Relaxed structures: PbTiO3

In PbTiO3, one O atom in 18 (next to 1 Ti) was replaced by F or Cl. All runs used one cell of 30 atoms, in which the atoms and the lattice relaxed.

F substituting for O (next to 1 Ti) in PbTiO3 (P4mm), 1 in 18, relaxed in PBEsol (Quantum ESPRESSO):
30
Lattice="3.9104 3.9146 -4.0653 3.9104 -3.9146 -4.0653 -3.9101 0 -8.1307" pbc="T T T"
Pb 3.877 -0.074 -15.816
O 1.946 -0.007 -14.212
Ti 1.932 -1.957 -13.977
Ti 1.972 1.957 -13.926
O 1.945 -1.957 -12.115
O 1.933 1.957 -12.124
Pb 3.934 0.014 -11.753
Pb -0.034 0.074 -11.75
Ti 1.943 -1.957 -10.167
O 1.965 -0.004 -10.156
O 5.869 0.014 -10.172
O 0.007 -1.957 -10.111
O -1.964 0.007 -10.147
O -0.011 1.957 -10.141
Ti 1.969 1.957 -9.883
F 1.97 -1.957 -8.135
O 1.974 1.957 -8.08
Pb 0.024 -0.014 -7.688
Pb 3.914 0.041 -7.657
O 0.031 -1.957 -6.125
O 3.896 -1.957 -6.101
O -1.946 0.004 -6.09
O 1.959 -0.014 -6.106
O 0.001 1.957 -6.102
O 3.906 1.957 -6.083
Ti 1.939 1.957 -5.817
Ti 1.964 -1.957 -5.743
O 1.949 -1.957 -3.969
O 1.971 1.957 -4
Pb 0.004 -0.041 -3.592

Cl substituting for O (next to 1 Ti) in PbTiO3 (P4mm), 1 in 18, spin-polarized, relaxed in PBEsol (Quantum ESPRESSO):
30
Lattice="3.8556 3.8768 -4.499 3.8556 -3.8768 -4.499 -3.8592 0 -9.0007" pbc="T T T"
Pb 3.749 -0.118 -17.381
O 1.941 -0.01 -15.724
Ti 1.888 -1.938 -15.278
Ti 1.951 1.938 -15.306
O 1.975 1.938 -13.563
O 1.936 -1.938 -13.454
Pb 3.89 0.011 -12.875
Pb -0.106 0.118 -12.882
Ti 1.883 -1.938 -11.492
O -0.018 -1.938 -11.373
O 1.91 0.036 -11.435
O -0.043 1.938 -11.303
O -1.914 0.01 -11.225
O 5.778 -0.002 -11.219
Ti 1.955 1.938 -10.904
Cl 2.049 -1.938 -9.098
O 1.988 1.938 -9.147
Pb 0.034 -0.011 -8.376
Pb 3.915 0.106 -8.261
O -1.946 -0.036 -6.936
O 0.015 1.938 -6.911
O 0.029 -1.938 -6.807
O 1.922 0.002 -6.72
O 3.849 1.938 -6.681
O 3.866 -1.938 -6.65
Ti 1.93 -1.938 -6.254
Ti 1.879 1.938 -6.3
O 1.854 -1.938 -4.492
O 1.843 1.938 -4.535
Pb 0.06 -0.106 -3.763
